Orthorhombic BeHg3SeTe3 from first principles

This crystal was modelled from BeZn3SeTe3 (Amm2; itself made from ZnTe by substitution) by replacing Zn by Hg.

We optimised the atoms and lattice with plane-wave PBEsol in VASP, keeping the symmetry. For comparison we relaxed it with the hybrid HSE06 (VASP), the machine-learned potential MACE-MPA-0+D3(BJ) and r2SCAN (VASP).

Computing times, on virtual CPUs of a shared Intel Xeon server
Method | k-points | One run
PBEsol (VASP) | 6×4×4 | not given
r2SCAN (VASP) | 6×4×4 | not given
TASK (GPAW) | 6×4×4 | 4 min on 4 CPUs
HSE12s (VASP) | 3×2×2 | not given
HSE06 (VASP) | 4×2×2 | not given
MACE-MPA-0+D3(BJ) | n/a | under 1 s on 1 CPU
One run is the wall time to compute the 8-atom cell from scratch, at fixed geometry with those k-points, plus any analysis of its bands, orbitals and charges, which differs between methods. Semilocal runs correct the energies, forces and stresses of HSE06 (VASP) for a coarse k-mesh, and a single run's time leaves them out.

Spin-orbit coupling is left out of the properties listed below, though the crystal holds Hg and Te. The HSE06 k-mesh is coarse, which can put its gap about 0.1 eV off.

The crystal is orthorhombic, Amm2 (No. 38), with a = 4.365 Å, b = 8.755 Å, c = 12.453 Å. Its sites are Be 2b (1/2, 0, 0.2502); Hg 4d (0, 0.252, 0.0040), 2b (1/2, 0, 0.7457); Se 2a (0, 0, 0.6250); Te 4e (1/2, 0.228, 0.3631), 2a (0, 0, 0.1448). Be has 4 Te at 2.44 to 2.55 Å.

Property | Method and value
Band gap (eV) | PBEsol gives 0.00, HSE06 gives 0.54
Formation energy (eV/atom) | PBEsol gives −0.180, HSE06 gives −0.307, MACE-MPA-0+D3(BJ) gives −0.134, r2SCAN gives −0.244
Volume per atom (Å³) | PBEsol gives 29.74, HSE06 gives 30.21, MACE-MPA-0+D3(BJ) gives 30.12, r2SCAN gives 30.51
Bulk modulus (GPa) | PBEsol gives 47, r2SCAN gives 46
Harmonic-mean electron mass (m_e) | HSE06 gives 0.050
Harmonic-mean hole mass (m_e) | HSE06 gives 0.12
Shear modulus (GPa) | PBEsol gives 17, r2SCAN gives 17

It has no band gap in PBEsol.

At 0 K, PBEsol finds no imaginary vibration at the zone centre, though MACE-MPA-0+D3(BJ) finds a vibration that is very soft or unstable.